Relaxed structures: NaLiH2S2

One point defect at a time was put into NaLiH2S2: Na-on-Li antisite; Li-on-Na antisite; S vacancy. The perfect cell has 24 atoms. Its lattice was held, and the atoms relaxed.

NaLiH2S2 (C2), relaxed in HSE06:
{"group": "C2", "cell": {"a": 5.791, "b": 5.781, "c": 6.699, "beta": 92.99}, "sites": [["H", "4c", 0.0693, 0.4432, 0.2614], ["Li", "2b", 0, 0.0254, 0.5], ["Na", "2a", 0, 0.9943, 0], ["S", "4c", 0.2339, 0.2799, 0.2843]]}

NaLiH2S2 (C2), relaxed in PBEsol:
{"group": "C2", "cell": {"a": 5.68, "b": 5.676, "c": 6.681, "beta": 94.81}, "sites": [["H", "4c", 0.06, 0.4461, 0.2477], ["Li", "2b", 0, 0.0323, 0.5], ["Na", "2a", 0, 0.9807, 0], ["S", "4c", 0.2315, 0.2803, 0.2845]]}

NaLiH2S2 (C2), relaxed in r2SCAN:
{"group": "C2", "cell": {"a": 5.77, "b": 5.754, "c": 6.677, "beta": 93.44}, "sites": [["H", "4c", 0.0677, 0.4438, 0.2567], ["Li", "2b", 0, 0.0273, 0.5], ["Na", "2a", 0, 0.9909, 0], ["S", "4c", 0.2331, 0.2801, 0.2836]]}

A neutral Na-on-Li antisite in NaLiH2S2 (C2), 24-atom cell, relaxed in HSE06:
24
Lattice="5.7905 -5.7808 -0.0462 -5.7905 -5.7808 0.0462 -5.4944 0 -6.646" pbc="T T T"
Na -8.312 -2.931 -6.536
H -5.26 -3.271 -5.061
H -8.088 -6.077 -5.027
H -5.165 -8.994 -4.885
S -7.135 -7.014 -4.883
H -2.228 -6.074 -4.899
S -4.333 -4.233 -4.914
S -4.213 -9.93 -4.725
S -1.282 -7.013 -4.724
Li -5.707 -5.626 -3.377
Li -2.747 -8.483 -3.323
Li 0.213 -5.626 -3.269
Na -2.747 -2.819 -3.323
S -1.281 -9.93 -1.921
S -4.213 -7.013 -1.922
H -0.329 -8.994 -1.761
S 1.64 -7.014 -1.763
H -3.266 -6.074 -1.747
S -1.162 -4.233 -1.733
H 2.593 -6.077 -1.619
H -0.235 -3.271 -1.585
Na 2.817 -2.931 -0.11
Na 0 -11.551 0
Na 0 -5.911 0

A neutral Na-on-Li antisite in NaLiH2S2 (C2), 24-atom cell, relaxed in PBEsol:
24
Lattice="5.6781 -5.6764 -0.139 -5.6781 -5.6764 0.139 -5.2807 0 -6.5297" pbc="T T T"
Na -8.007 -2.957 -6.367
H -7.941 -5.92 -4.985
H -5.137 -3.199 -5.041
H -5.034 -8.82 -4.883
H -2.121 -5.956 -4.922
S -6.982 -6.862 -4.772
S -4.205 -4.166 -4.819
S -1.167 -6.893 -4.665
S -4.061 -9.742 -4.649
Li -2.64 -8.286 -3.265
Li -5.578 -5.487 -3.278
Li 0.297 -5.487 -3.252
Na -2.64 -2.734 -3.265
S -1.219 -9.742 -1.881
S -4.114 -6.893 -1.865
S 1.701 -6.862 -1.757
S -1.076 -4.166 -1.71
H -0.246 -8.82 -1.647
H -3.159 -5.956 -1.607
H 2.66 -5.92 -1.545
H -0.144 -3.199 -1.488
Na 2.727 -2.957 -0.162
Na 0 -5.911 0
Na 0 -0.072 0

A neutral Na-on-Li antisite in NaLiH2S2 (C2), 24-atom cell, relaxed in r2SCAN:
24
Lattice="5.7694 -5.7538 -0.0688 -5.7694 -5.7538 0.0688 -5.4481 0 -6.6" pbc="T T T"
Na -8.249 -2.934 -6.48
H -5.231 -3.26 -5.058
H -8.055 -6.039 -5.01
H -5.139 -8.945 -4.878
H -2.202 -6.041 -4.902
S -4.302 -4.217 -4.882
S -7.107 -6.978 -4.841
S -4.184 -9.877 -4.7
S -1.258 -6.98 -4.705
Li -2.724 -8.428 -3.3
Li -5.681 -5.588 -3.341
Li 0.233 -5.588 -3.259
Na -2.724 -2.8 -3.3
S -1.265 -9.877 -1.9
S -4.19 -6.98 -1.895
S 1.659 -6.978 -1.759
H -0.309 -8.945 -1.722
H -3.246 -6.041 -1.698
S -1.146 -4.217 -1.718
H 2.607 -6.039 -1.59
H -0.217 -3.26 -1.542
Na 2.801 -2.934 -0.12
Na 0 -5.917 0
Na 0 -0.009 0

A neutral Li-on-Na antisite in NaLiH2S2 (C2), 24-atom cell, relaxed in HSE06:
24
Lattice="5.7905 -5.7808 -0.0462 -5.7905 -5.7808 0.0462 -5.4944 0 -6.646" pbc="T T T"
Na -2.624 -2.92 -6.583
H -2.223 -6.067 -5.066
H -5.184 -9.013 -5.009
S -1.258 -6.998 -4.96
S -4.243 -9.968 -4.904
H -5.179 -3.256 -4.874
H -8.05 -6.118 -4.85
S -7.101 -7.056 -4.684
S -4.242 -4.205 -4.705
Li 0.166 -5.642 -3.435
Li -2.747 -8.518 -3.323
Li -2.747 -2.764 -3.323
Li -5.661 -5.642 -3.211
S 1.607 -7.056 -1.962
S -1.252 -4.205 -1.941
H 2.556 -6.118 -1.796
H -0.315 -3.256 -1.772
S -1.251 -9.968 -1.742
S -4.236 -6.998 -1.686
H -0.31 -9.013 -1.637
H -3.272 -6.067 -1.58
Na -2.87 -2.92 -0.063
Li 0 -11.487 0
Na 0 -5.835 0

A neutral Li-on-Na antisite in NaLiH2S2 (C2), 24-atom cell, relaxed in PBEsol:
24
Lattice="5.6781 -5.6764 -0.139 -5.6781 -5.6764 0.139 -5.2807 0 -6.5297" pbc="T T T"
Na -2.47 -2.947 -6.516
H -2.149 -5.939 -5.095
H -5.048 -8.822 -4.981
S -1.165 -6.866 -4.924
H -5.033 -3.187 -4.877
S -4.09 -9.774 -4.804
H -7.859 -6.014 -4.81
S -4.094 -4.139 -4.619
S -6.895 -6.939 -4.548
Li 0.224 -5.498 -3.421
Li -2.64 -8.305 -3.265
Li -2.64 -2.684 -3.265
Li -5.505 -5.498 -3.109
S 1.615 -6.939 -1.981
S -1.187 -4.139 -1.91
S -1.19 -9.774 -1.726
H 2.578 -6.014 -1.72
H -0.248 -3.187 -1.653
S -4.115 -6.866 -1.606
H -0.232 -8.822 -1.548
H -3.132 -5.939 -1.434
Li 0 -11.306 0
Na 0 -5.817 0
Na -2.81 -2.947 -0.014

A neutral Li-on-Na antisite in NaLiH2S2 (C2), 24-atom cell, relaxed in r2SCAN:
24
Lattice="5.7694 -5.7538 -0.0688 -5.7694 -5.7538 0.0688 -5.4481 0 -6.6" pbc="T T T"
Na -2.591 -2.928 -6.553
H -2.203 -6.036 -5.069
H -5.152 -8.966 -4.999
S -4.209 -9.917 -4.867
S -1.24 -6.967 -4.937
H -5.146 -3.237 -4.871
H -8.012 -6.091 -4.838
S -4.211 -4.186 -4.678
S -7.062 -7.025 -4.648
Li 0.182 -5.603 -3.418
Li -2.724 -8.456 -3.3
Li -2.724 -2.741 -3.3
Li -5.63 -5.603 -3.182
S 1.614 -7.025 -1.952
S -1.237 -4.186 -1.922
H 2.564 -6.091 -1.762
S -1.239 -9.917 -1.733
S -4.208 -6.967 -1.663
H -0.303 -3.237 -1.729
H -0.296 -8.966 -1.601
H -3.245 -6.036 -1.531
Li 0 -11.446 0
Na 0 -5.829 0
Na -2.857 -2.928 -0.047

A neutral S vacancy in NaLiH2S2 (C2), 24-atom cell, relaxed in HSE06:
23
Lattice="5.7905 -5.7808 -0.0462 -5.7905 -5.7808 0.0462 -5.4944 0 -6.646" pbc="T T T"
Na 0.218 -5.747 -6.667
Na -2.67 -8.675 -6.555
Na -5.513 -5.786 -6.594
Na -8.095 -8.326 -6.44
H -6.676 -6.891 -5.037
H -5.14 -3.132 -4.975
H -2.321 -6.081 -4.9
H -5.28 -8.846 -4.796
S -4.186 -4.069 -4.831
S -4.374 -9.844 -4.717
S -1.382 -7.026 -4.716
Li -5.847 -5.83 -3.504
Li -2.848 -8.511 -3.264
Li 0.084 -5.577 -3.32
Li -3.034 -2.956 -3.089
H -0.285 -9.141 -2.004
S -1.345 -9.963 -1.93
S 1.576 -7.033 -1.899
H -3.413 -5.956 -1.905
S -4.238 -7.013 -1.824
H 2.578 -6.141 -1.822
S -1.351 -4.136 -1.818
H -0.461 -3.129 -1.761

A neutral S vacancy in NaLiH2S2 (C2), 24-atom cell, relaxed in PBEsol:
23
Lattice="5.6781 -5.6764 -0.139 -5.6781 -5.6764 0.139 -5.2807 0 -6.5297" pbc="T T T"
Na 0.314 -5.695 -6.656
Na -2.547 -8.553 -6.536
Na -5.334 -5.82 -6.477
Na -7.854 -8.379 -6.323
H -2.231 -5.949 -4.958
H -6.506 -6.935 -4.853
H -5.001 -3.127 -4.928
S -4.326 -9.543 -4.687
H -5.24 -8.515 -4.742
S -1.283 -6.89 -4.69
S -4.038 -4.061 -4.695
Li -5.633 -5.726 -3.372
Li -2.754 -8.306 -3.256
Li 0.133 -5.382 -3.331
Li -2.76 -2.731 -3.146
S -1.297 -9.828 -1.981
S 1.6 -6.858 -1.973
H -0.225 -8.992 -1.92
S -1.264 -4.045 -1.773
S -4.093 -6.902 -1.724
H 2.575 -5.942 -1.722
H -3.248 -5.836 -1.682
H -0.326 -3.087 -1.541

A neutral S vacancy in NaLiH2S2 (C2), 24-atom cell, relaxed in r2SCAN:
23
Lattice="5.7694 -5.7538 -0.0688 -5.7694 -5.7538 0.0688 -5.4481 0 -6.6" pbc="T T T"
Na 0.247 -5.742 -6.654
Na -2.639 -8.651 -6.555
Na -5.507 -5.804 -6.54
Na -8.073 -8.351 -6.415
H -6.71 -6.908 -4.955
H -5.116 -3.133 -4.954
H -2.293 -6.052 -4.924
H -5.257 -8.8 -4.783
S -4.164 -4.068 -4.781
S -4.341 -9.792 -4.709
S -1.356 -6.995 -4.714
Li -5.822 -5.793 -3.45
Li -2.818 -8.456 -3.266
Li 0.105 -5.533 -3.316
Li -2.902 -2.822 -3.149
H -0.266 -9.1 -1.95
S -1.333 -9.919 -1.922
S 1.583 -6.983 -1.897
H -3.389 -5.919 -1.853
S -4.21 -6.984 -1.81
S -1.316 -4.104 -1.815
H 2.546 -6.06 -1.718
H -0.39 -3.14 -1.661
